Relaxed structures: HgGeTe

Hydrostatic pressure was applied to HgGeTe. The atoms and the lattice relaxed at each pressure.

HgGeTe (C2/m), unstable to distortion according to a learned potential, relaxed in PBEsol (GPAW) (doubtful):
{"group": "C2/m", "cell": {"a": 19.402, "b": 4.044, "c": 4.382, "beta": 90.46}, "sites": [["Ge", "4i", 0.1731, 0.5, 0.2935], ["Hg", "4i", 0.0504, 0, 0.2503], ["Te", "4i", 0.1835, 0, 0.7557]]}

HgGeTe (C2/m), at 0.5 GPa, relaxed in PBEsol (GPAW):
{"group": "C2/m", "cell": {"a": 19.223, "b": 4.018, "c": 4.375, "beta": 90.41}, "sites": [["Ge", "4i", 0.1723, 0.5, 0.2924], ["Hg", "4i", 0.05, 0, 0.2502], ["Te", "4i", 0.183, 0, 0.7564]]}

HgGeTe (C2/m), at 1 GPa, relaxed in PBEsol (GPAW):
{"group": "C2/m", "cell": {"a": 19.039, "b": 3.994, "c": 4.366, "beta": 90.2}, "sites": [["Ge", "4i", 0.1718, 0.5, 0.2871], ["Hg", "4i", 0.0496, 0, 0.25], ["Te", "4i", 0.1823, 0, 0.7574]]}

HgGeTe (C2/m), at 1.5 GPa, relaxed in PBEsol (GPAW) (doubtful):
{"group": "C2/m", "cell": {"a": 18.881, "b": 3.97, "c": 4.357, "beta": 90.04}, "sites": [["Ge", "4i", 0.1716, 0.5, 0.2764], ["Hg", "4i", 0.0494, 0, 0.2497], ["Te", "4i", 0.1815, 0, 0.7562]]}

HgGeTe (C2/m), at 1.5 GPa, relaxed in MS1 (VASP):
{"group": "C2/m", "cell": {"a": 19.017, "b": 4.007, "c": 4.311, "beta": 90.04}, "sites": [["Ge", "4i", 0.1689, 0.5, 0.2714], ["Hg", "4i", 0.0504, 0, 0.2497], ["Te", "4i", 0.1838, 0, 0.7562]]}
